Relaxed structures: Mn3PtAs

In Mn3PtAs, every Pt atom was replaced by Ni, Pd or Ag. Each began in the structure of Mn3PtAs, and the atoms and the lattice relaxed within its symmetry.

Mn3PtAs (P-4m2), spin-polarized, relaxed in LDA (VASP):
{"group": "P-4m2", "cell": {"a": 3.869, "c": 5.41}, "sites": [["As", "1c", 0.5, 0.5, 0.5], ["Mn", "1b", 0.5, 0.5, 0], ["Mn", "2g", 0, 0.5, 0.2685], ["Pt", "1a", 0, 0, 0]]}

Mn3NiAs (P-4m2), spin-polarized, unstable to distortion according to a learned potential, relaxed in r2SCAN (our DFT code):
{"group": "P-4m2", "cell": {"a": 3.95, "c": 5.943}, "sites": [["As", "1c", 0.5, 0.5, 0.5], ["Mn", "1b", 0.5, 0.5, 0], ["Mn", "2g", 0, 0.5, 0.2669], ["Ni", "1a", 0, 0, 0]]}

Mn3NiAs (P-4m2), spin-polarized, unstable to distortion according to a learned potential, relaxed in HSE06 (our DFT code):
{"group": "P-4m2", "cell": {"a": 4.108, "c": 6.009}, "sites": [["As", "1c", 0.5, 0.5, 0.5], ["Mn", "1b", 0.5, 0.5, 0], ["Mn", "2g", 0, 0.5, 0.2777], ["Ni", "1a", 0, 0, 0]]}

Mn3PdAs (P-4m2), spin-polarized, unstable to distortion according to a learned potential, relaxed in r2SCAN (our DFT code):
{"group": "P-4m2", "cell": {"a": 4.088, "c": 5.956}, "sites": [["As", "1c", 0.5, 0.5, 0.5], ["Mn", "1b", 0.5, 0.5, 0], ["Mn", "2g", 0, 0.5, 0.2811], ["Pd", "1a", 0, 0, 0]]}

Mn3PdAs (P-4m2), spin-polarized, unstable to distortion according to a learned potential, relaxed in HSE06 (our DFT code):
{"group": "P-4m2", "cell": {"a": 4.143, "c": 6.225}, "sites": [["As", "1c", 0.5, 0.5, 0.5], ["Mn", "1b", 0.5, 0.5, 0], ["Mn", "2g", 0, 0.5, 0.2877], ["Pd", "1a", 0, 0, 0]]}

Mn3AgAs (P-4m2), spin-polarized, unstable to distortion according to a learned potential, relaxed in LDA (VASP):
{"group": "P-4m2", "cell": {"a": 4.119, "c": 5.042}, "sites": [["Ag", "1a", 0, 0, 0], ["As", "1c", 0.5, 0.5, 0.5], ["Mn", "1b", 0.5, 0.5, 0], ["Mn", "2g", 0, 0.5, 0.2815]]}

Mn3AgAs (P-4m2), spin-polarized, unstable to distortion according to a learned potential, relaxed in r2SCAN (our DFT code):
{"group": "P-4m2", "cell": {"a": 4.284, "c": 5.708}, "sites": [["Ag", "1a", 0, 0, 0], ["As", "1c", 0.5, 0.5, 0.5], ["Mn", "1b", 0.5, 0.5, 0], ["Mn", "2g", 0, 0.5, 0.2915]]}

Mn3AgAs (P-4m2), spin-polarized, unstable to distortion according to a learned potential, relaxed in MS1 (VASP):
{"group": "P-4m2", "cell": {"a": 4.274, "c": 5.647}, "sites": [["Ag", "1a", 0, 0, 0], ["As", "1c", 0.5, 0.5, 0.5], ["Mn", "1b", 0.5, 0.5, 0], ["Mn", "2g", 0, 0.5, 0.2864]]}

Mn3AgAs (P-4m2), spin-polarized, unstable to distortion according to a learned potential, relaxed in HSE06 (our DFT code) (doubtful: it relaxed to a cell whose proportions differ from the given one's by over 8%):
{"group": "P-4m2", "cell": {"a": 4.351, "c": 5.992}, "sites": [["Ag", "1a", 0, 0, 0], ["As", "1c", 0.5, 0.5, 0.5], ["Mn", "1b", 0.5, 0.5, 0], ["Mn", "2g", 0, 0.5, 0.2975]]}

Mn3NiAs (P-4m2), held on the lattice of Mn3PtAs, spin-polarized, relaxed in PBEsol (our DFT code):
{"group": "P-4m2", "cell": {"a": 3.925, "c": 5.706}, "sites": [["As", "1c", 0.5, 0.5, 0.5], ["Mn", "1b", 0.5, 0.5, 0], ["Mn", "2g", 0, 0.5, 0.256], ["Ni", "1a", 0, 0, 0]]}

Mn3NiAs (P-4m2), held on the lattice of Mn3PtAs, spin-polarized, relaxed in r2SCAN (our DFT code):
{"group": "P-4m2", "cell": {"a": 4.036, "c": 6.03}, "sites": [["As", "1c", 0.5, 0.5, 0.5], ["Mn", "1b", 0.5, 0.5, 0], ["Mn", "2g", 0, 0.5, 0.2686], ["Ni", "1a", 0, 0, 0]]}
